Relaxed structures: K2Cr2O7

In K2Cr2O7, one Cr atom in 8 was replaced by S, V or W. All runs used one cell of 44 atoms, in which the atoms and the lattice relaxed.

S substituting for Cr in K2Cr2O7 (C2/c), 1 in 8, relaxed in HSE06:
44
Lattice="0.0046 -7.4985 0.0103 -6.6034 3.7533 -0.0665 0.3661 0.0204 -14.9688" pbc="T T T"
O -5.425 -2.244 -14.87
O -1.917 -3.558 -14.558
Cr -1.017 -2.397 -13.965
K -1.62 1.087 -13.957
O -4.118 2.299 -13.305
O -6.268 0.627 -13.183
O -1.856 -1.523 -12.922
K -4.399 -2.604 -12.29
Cr -4.951 1.376 -12.299
O -4.023 0.231 -11.713
O -0.515 -5.977 -11.356
O -5.544 2.294 -11.135
O -1.854 -3.838 -10.666
Cr -1.015 -5.071 -10.148
K -1.834 -1.055 -10.137
O -4.373 -2.255 -9.553
O -6.205 -0.678 -9.306
O -1.89 -5.962 -9.161
S -5.019 -1.4 -8.564
K -4.507 2.58 -8.579
O -4.173 -0.315 -8.121
O -0.626 -1.473 -7.65
O -5.61 -2.179 -7.487
O -2.095 -3.573 -7.072
Cr -1.192 -2.412 -6.486
K -1.749 -6.396 -6.447
O -4.292 2.244 -5.84
O 0.14 -3.135 -5.602
O -2.037 -1.511 -5.47
K -4.564 -2.606 -4.901
Cr -5.128 1.357 -4.805
O -4.217 0.205 -4.21
O -0.708 -6.01 -3.905
O -5.695 2.306 -3.651
O -2.2 -3.925 -3.324
Cr -1.283 -5.077 -2.74
K -1.875 -1.089 -2.729
O -4.39 -2.213 -2.089
O 0.045 -4.336 -1.864
O -2.116 -5.983 -1.72
K -4.629 -4.817 -1.088
Cr -5.224 -1.319 -1.061
O -4.312 -0.165 -0.469
O -0.838 -1.455 -0.151

S substituting for Cr in K2Cr2O7 (C2/c), 1 in 8, relaxed in PBEsol:
44
Lattice="0.0039 -7.3818 0.0094 -6.4861 3.6944 -0.0316 0.4362 0.0186 -14.7968" pbc="T T T"
O -5.281 -2.221 -14.643
O -1.863 -3.527 -14.46
Cr -0.933 -2.383 -13.827
K -1.506 1.06 -13.79
O -3.952 2.259 -13.135
O -6.089 0.535 -13.004
O -1.775 -1.497 -12.768
K -4.244 -2.593 -12.108
Cr -4.791 1.325 -12.115
O -3.838 0.193 -11.492
O -0.429 -5.911 -11.245
O -5.416 2.266 -10.959
O -1.839 -3.754 -10.609
Cr -0.963 -4.972 -10.047
K -1.696 -1.021 -10.041
O -4.206 -2.198 -9.41
O -6.057 -0.6 -9.171
O -1.838 -5.876 -9.04
K -4.363 2.565 -8.453
S -4.868 -1.353 -8.406
O -4.032 -0.258 -7.929
O -0.551 -1.436 -7.576
O -5.493 -2.153 -7.346
O -2.089 -3.542 -7.046
Cr -1.153 -2.398 -6.421
K -1.695 1.059 -6.389
O -4.163 2.191 -5.754
O 0.157 -3.17 -5.533
O -1.998 -1.483 -5.389
K -4.453 -2.611 -4.791
Cr -5.009 1.302 -4.701
O -4.077 0.161 -4.063
O -0.653 -5.93 -3.877
O -5.603 2.285 -3.56
O -2.201 -3.83 -3.349
Cr -1.259 -4.968 -2.724
K -1.828 -1.046 -2.694
O -4.284 -2.182 -2.044
O 0.051 -4.187 -1.842
O -2.098 -5.882 -1.687
K -4.552 -4.726 -1.041
Cr -5.12 -1.274 -1
O -4.178 -0.134 -0.373
O -0.788 -1.415 -0.174

S substituting for Cr in K2Cr2O7 (C2/c), 1 in 8, relaxed in r2SCAN:
44
Lattice="0.0098 -7.3653 0.0151 -6.4598 3.6914 -0.0069 0.4969 0.0296 -14.8036" pbc="T T T"
O -5.202 -2.2 -14.633
O -1.817 -3.493 -14.472
Cr -0.873 -2.368 -13.832
K -1.426 1.092 -13.788
O -3.885 2.253 -13.11
O -6.012 0.52 -12.986
O -1.697 -1.479 -12.77
K -4.163 -2.569 -12.088
Cr -4.722 1.325 -12.091
O -3.77 0.206 -11.453
O -0.359 -5.879 -11.232
O -5.364 2.27 -10.952
O -1.791 -3.736 -10.62
Cr -0.908 -4.94 -10.048
K -1.632 -1.015 -10.036
O -4.147 -2.157 -9.385
O -5.979 -0.557 -9.138
O -1.776 -5.843 -9.043
S -4.804 -1.323 -8.38
K -4.309 2.578 -8.439
O -3.963 -0.248 -7.887
O -0.504 -1.432 -7.562
O -5.436 -2.126 -7.338
O -2.061 -3.528 -7.071
Cr -1.121 -2.402 -6.428
K -1.664 1.06 -6.392
O -4.13 2.182 -5.733
O 0.18 -3.195 -5.539
O -1.959 -1.494 -5.392
K -4.428 -2.59 -4.774
Cr -4.967 1.294 -4.68
O -4.03 0.169 -4.029
O -0.626 -5.911 -3.859
O -5.579 2.277 -3.555
O -2.189 -3.823 -3.356
Cr -1.243 -4.947 -2.72
K -1.803 -1.053 -2.687
O -4.269 -2.17 -2.019
O 0.061 -4.151 -1.835
O -2.074 -5.857 -1.681
K -4.537 -4.731 -1.018
Cr -5.09 -1.263 -0.97
O -4.138 -0.14 -0.336
O -0.771 -1.415 -0.16

V substituting for Cr in K2Cr2O7 (C2/c), 1 in 8, spin-polarized, relaxed in HSE06:
44
Lattice="0.0372 -7.5343 -0.0113 -6.68 3.8001 -0.082 0.3102 -0.0256 -15.0125" pbc="T T T"
O -5.521 -2.287 -14.932
O -1.906 -3.679 -14.63
Cr -1.068 -2.484 -14.017
K -1.762 1.016 -14
O -4.263 2.292 -13.375
O 0.26 -3.151 -13.086
O -1.981 -1.614 -13.03
K -4.516 -2.63 -12.324
Cr -5.059 1.38 -12.335
O -4.126 0.218 -11.8
O -0.666 -6.162 -11.492
O -5.587 2.303 -11.136
O -2.204 -4.113 -10.862
Cr -1.239 -5.244 -10.311
K -1.618 -1.257 -10.296
O -4.184 -2.098 -9.569
O 0.086 -4.48 -9.482
O -2.024 -6.174 -9.269
K -4.388 -4.686 -8.598
V -5.198 -1.268 -8.608
O -4.237 0.08 -7.896
O -0.62 -1.463 -7.692
O -5.684 -2.229 -7.391
O -2.047 -3.588 -7.122
K -1.756 -6.418 -6.492
Cr -1.168 -2.41 -6.529
O -4.331 2.335 -5.82
O -6.49 0.684 -5.749
O -2.028 -1.531 -5.506
K -4.59 -2.614 -4.842
Cr -5.172 1.401 -4.834
O -4.259 0.228 -4.284
O -0.699 -6.053 -3.938
O -5.755 2.299 -3.647
O -2.175 -3.963 -3.324
Cr -1.264 -5.13 -2.759
K -1.851 -1.122 -2.737
O -4.395 -2.2 -2.086
O -6.604 -0.612 -1.968
O -2.101 -6.044 -1.75
K -4.621 -4.824 -1.112
Cr -5.268 -1.315 -1.076
O -4.393 -0.137 -0.478
O -0.812 -1.503 -0.155

V substituting for Cr in K2Cr2O7 (C2/c), 1 in 8, spin-polarized, relaxed in PBEsol:
44
Lattice="0.0329 -7.3856 -0.031 -6.5511 3.7216 -0.0263 0.4055 -0.064 -14.8421" pbc="T T T"
O -5.363 -2.312 -14.721
O -1.831 -3.675 -14.518
Cr -0.948 -2.506 -13.865
K -1.599 0.942 -13.824
O -4.051 2.184 -13.195
O 0.366 -3.237 -12.947
O -1.847 -1.622 -12.849
K -4.339 -2.651 -12.167
Cr -4.853 1.271 -12.131
O -3.885 0.134 -11.537
O -0.509 -6.034 -11.388
O -5.426 2.234 -10.961
O -2.178 -4.029 -10.813
Cr -1.126 -5.093 -10.221
K -1.547 -1.212 -10.141
O -4.069 -2.127 -9.463
O 0.15 -4.218 -9.423
O -1.857 -6.048 -9.134
K -4.249 -4.678 -8.511
V -5.023 -1.17 -8.484
O -4.051 0.042 -7.814
O -0.503 -1.435 -7.583
O -5.569 -2.143 -7.229
O -2.022 -3.563 -7.108
Cr -1.12 -2.411 -6.449
K -1.748 1.042 -6.403
O -4.212 2.234 -5.754
O -6.364 0.545 -5.576
O -2.001 -1.519 -5.425
K -4.48 -2.616 -4.751
Cr -5.04 1.317 -4.711
O -4.091 0.171 -4.107
O -0.653 -5.968 -3.919
O -5.627 2.275 -3.544
O -2.196 -3.866 -3.367
Cr -1.249 -5.011 -2.756
K -1.803 -1.086 -2.705
O -4.285 -2.164 -2.042
O -6.479 -0.516 -1.915
O -2.082 -5.93 -1.72
K -4.537 -4.722 -1.067
Cr -5.165 -1.272 -1.018
O -4.262 -0.115 -0.367
O -0.757 -1.461 -0.164

V substituting for Cr in K2Cr2O7 (C2/c), 1 in 8, spin-polarized, relaxed in r2SCAN:
44
Lattice="0.0068 -7.3886 -0.0508 -6.5122 3.7 -0.0096 0.4191 -0.1022 -14.844" pbc="T T T"
O -5.357 -2.35 -14.731
O -1.799 -3.731 -14.545
Cr -0.931 -2.564 -13.877
K -1.587 0.897 -13.822
O -4.043 2.157 -13.187
O -1.843 -1.686 -12.877
O -6.137 0.411 -12.945
K -4.345 -2.665 -12.166
Cr -4.808 1.23 -12.117
O -3.814 0.115 -11.539
O -0.55 -6.115 -11.378
O -5.385 2.176 -10.94
O -2.197 -4.086 -10.847
Cr -1.179 -5.162 -10.233
K -1.526 -1.282 -10.175
O -4.032 -2.118 -9.455
O 0.105 -4.296 -9.424
O -1.94 -6.096 -9.154
K -4.277 -4.651 -8.49
V -5.02 -1.247 -8.474
O -4.03 0.027 -7.732
O -0.49 -1.464 -7.607
O -5.543 -2.228 -7.26
O -2.008 -3.581 -7.117
Cr -1.096 -2.434 -6.471
K -1.684 -6.341 -6.436
O -4.165 2.224 -5.723
O -6.283 0.496 -5.599
O -1.955 -1.543 -5.437
K -4.455 -2.621 -4.754
Cr -4.987 1.291 -4.699
O -4.029 0.158 -4.093
O -0.639 -5.974 -3.924
O -5.609 2.229 -3.542
O -2.217 -3.894 -3.404
Cr -1.258 -5.017 -2.779
K -1.784 -1.115 -2.703
O -4.278 -2.167 -2.031
O 0.05 -4.212 -1.914
O -2.078 -5.937 -1.741
K -4.54 -4.739 -1.081
Cr -5.156 -1.275 -1.013
O -4.255 -0.125 -0.355
O -0.737 -1.479 -0.157

W substituting for Cr in K2Cr2O7 (C2/c), 1 in 8, relaxed in HSE06:
44
Lattice="0.0077 -7.5476 -0.0035 -6.6782 3.7806 -0.0395 0.4174 -0.0076 -15.0532" pbc="T T T"
O -5.416 -2.317 -14.914
O -1.882 -3.599 -14.607
K -1.57 1.083 -14.069
Cr -0.979 -2.428 -14.039
O -4.098 2.191 -13.337
O 0.351 -3.137 -13.14
O -1.827 -1.509 -13.041
K -4.321 -2.712 -12.358
Cr -4.971 1.336 -12.308
O -4.111 0.151 -11.699
O -0.506 -6.096 -11.534
O -5.511 2.307 -11.156
O -2.051 -4.023 -11.058
Cr -1.126 -5.134 -10.42
K -1.594 -1.147 -10.294
O -4.071 -2.24 -9.613
O 0.187 -4.334 -9.536
O -1.941 -6.015 -9.374
W -5.063 -1.239 -8.579
K -4.406 -4.806 -8.53
O -4.096 0.049 -7.926
O -0.633 -1.492 -7.688
O -5.653 -2.278 -7.302
O -2.03 -3.643 -7.122
Cr -1.177 -2.446 -6.524
K -1.815 1.055 -6.511
O -4.325 2.303 -5.751
O -6.496 0.653 -5.693
O -2.06 -1.578 -5.513
K -4.633 -2.655 -4.786
Cr -5.176 1.367 -4.777
O -4.272 0.195 -4.211
O -0.754 -6.074 -3.92
O -5.771 2.267 -3.595
O -2.18 -3.949 -3.316
Cr -1.3 -5.135 -2.746
K -1.9 -1.107 -2.745
O -4.425 -2.26 -2.046
O 0.052 -4.445 -1.865
O -2.16 -6.028 -1.734
Cr -5.28 -1.368 -1.03
K -4.695 2.66 -1.048
O -4.39 -0.192 -0.451
O -0.826 -1.503 -0.165

W substituting for Cr in K2Cr2O7 (C2/c), 1 in 8, relaxed in PBEsol:
44
Lattice="-0.0125 -7.429 -0.0181 -6.5517 3.7034 -0.0156 0.4462 -0.0354 -14.8524" pbc="T T T"
O -5.331 -2.335 -14.691
O -1.866 -3.617 -14.468
Cr -0.944 -2.455 -13.855
K -1.507 1.006 -13.879
O -3.973 2.109 -13.147
O 0.367 -3.197 -12.941
O -1.809 -1.524 -12.852
K -4.26 -2.716 -12.187
Cr -4.848 1.255 -12.09
O -0.458 -6.057 -11.406
O -3.957 0.093 -11.425
O -2.068 -3.977 -11.001
O -5.419 2.265 -10.96
Cr -1.108 -5.057 -10.312
K -1.56 -1.123 -10.158
O -3.975 -2.258 -9.492
O 0.179 -4.193 -9.445
O -1.922 -5.937 -9.235
W -4.964 -1.232 -8.461
K -4.34 -4.752 -8.413
O -3.961 0.027 -7.774
O -0.56 -1.469 -7.612
O -5.581 -2.28 -7.188
O -2.03 -3.62 -7.081
Cr -1.141 -2.439 -6.452
K -1.734 1.02 -6.427
O -4.192 2.234 -5.674
O -6.353 0.536 -5.591
O -2.021 -1.55 -5.428
K -4.523 -2.659 -4.714
Cr -5.05 1.296 -4.677
O -4.121 0.138 -4.065
O -0.708 -5.998 -3.903
O -5.672 2.23 -3.509
O -2.202 -3.865 -3.358
Cr -1.289 -5.032 -2.742
K -1.854 -1.074 -2.709
O -4.322 -2.236 -2.022
O 0.041 -4.287 -1.862
O -2.152 -5.935 -1.712
K -4.618 -4.798 -1.021
Cr -5.186 -1.332 -0.995
O -4.269 -0.171 -0.371
O -0.784 -1.478 -0.172

W substituting for Cr in K2Cr2O7 (C2/c), 1 in 8, relaxed in r2SCAN:
44
Lattice="-0.019 -7.4172 -0.0221 -6.5244 3.6917 0.0029 0.482 -0.0431 -14.8604" pbc="T T T"
O -5.3 -2.33 -14.703
O -1.83 -3.622 -14.489
Cr -0.905 -2.473 -13.864
K -1.47 1.001 -13.877
O -3.943 2.1 -13.143
O 0.399 -3.23 -12.943
O -1.764 -1.545 -12.862
K -4.234 -2.699 -12.192
Cr -4.793 1.238 -12.08
O -0.429 -6.058 -11.4
O -3.882 0.095 -11.417
O -2.053 -3.99 -11.021
O -5.375 2.241 -10.956
Cr -1.091 -5.056 -10.322
K -1.523 -1.152 -10.156
O 0.192 -4.176 -9.458
O -3.95 -2.262 -9.486
O -1.896 -5.93 -9.24
W -4.929 -1.24 -8.451
K -4.318 -4.76 -8.408
O -3.922 0.005 -7.753
O -0.519 -1.482 -7.6
O -5.558 -2.292 -7.193
O -2.015 -3.613 -7.088
Cr -1.118 -2.447 -6.451
K -1.704 1.026 -6.422
O -4.168 2.216 -5.661
O -6.311 0.499 -5.565
O -1.99 -1.554 -5.43
K -4.498 -2.645 -4.707
Cr -5.014 1.284 -4.656
O -4.076 0.144 -4.032
O -0.685 -5.982 -3.9
O -5.648 2.223 -3.505
O -2.208 -3.868 -3.378
Cr -1.283 -5.016 -2.753
K -1.829 -1.088 -2.701
O -4.31 -2.221 -2.005
O 0.04 -4.245 -1.875
O -2.13 -5.92 -1.719
K -4.605 -4.797 -1.016
Cr -5.169 -1.318 -0.981
O -4.249 -0.173 -0.342
O -0.765 -1.487 -0.157
